Crystal record: Ag4In4Se3S5 (P1)

This crystal was derived from AgInS2 (Pna21) by replacing 37.5% of the S by Se in an ordered pattern.

HSE06: hybrid DFT (VASP), gave the structure
r2SCAN: meta-GGA DFT (VASP), relaxed for itself
MACE-MPA-0: machine-learned potential, relaxed for itself

Computing times, on virtual CPUs of a shared Intel Xeon server
Method | k-points | One run
HSE06 (VASP) | 2×2×2 | 5.6 min on 16 CPUs
r2SCAN (VASP) | 4×3×4 | 3.5 min on 8 CPUs
MS1 (VASP) | 4×3×4 | 6.5 min on 4 CPUs
HSE12s (VASP) | 2×2×2 | 3.2 min on 16 CPUs
MACE-MPA-0 | n/a | under 1 s on 1 CPU
One run is the wall time to compute the 16-atom cell from scratch, at fixed geometry with those k-points, plus any analysis of its bands, orbitals and charges, which differs between methods. Semilocal runs correct the energies, forces and stresses of HSE06 (VASP) for a coarse k-mesh, and a single run's time leaves them out.

The formation energy's elemental references include the S8 molecule. The HSE06 k-mesh is coarse, which can put its gap about 0.1 eV off.

Triclinic, P1 (No. 1), with a = 6.869 Å, b = 7.171 Å, c = 8.459 Å, α = 89.8°, β = 89.7°, γ = 90.0°
Se (0.373, 0.931, 0.375), (0.873, 0.579, 0.875), (0.879, 0.585, 0.377)
S (0.867, 0.069, 0.621), (0.367, 0.427, 0.117), (0.387, 0.910, 0.870), (0.887, 0.093, 0.131), (0.388, 0.406, 0.636)
Ag (0.013, 0.930, 0.878), (0.513, 0.096, 0.111), (0.487, 0.573, 0.377), (0.018, 0.395, 0.627)
In (0.995, 0.929, 0.374), (0.506, 0.078, 0.631), (0.496, 0.579, 0.875), (0.005, 0.420, 0.126)

At 0 K, MACE-MPA-0 finds no imaginary vibration in a supercell of 32 atoms. Its HSE06 energy of mixing from AgInS2 and AgInSe2 in the Pna21 structure is +4 meV/atom.

Property | HSE06 | r2SCAN | MACE-MPA-0
Band gap (eV) | 1.47 | 0.80 | n/a
Formation energy (eV/atom) | −0.547 | −0.558 | −0.436
Volume per atom (Å³) | 26.04 | 25.84 | 26.80
Bulk modulus (GPa) | n/a | n/a | 45

In HSE06 the gap is direct; the valence edge is mainly S p, Ag d and Se p; the conduction edge is mainly In s, S s and Ag s. PBEsol in the program VASP disagrees on the band gap, giving 0.25 eV.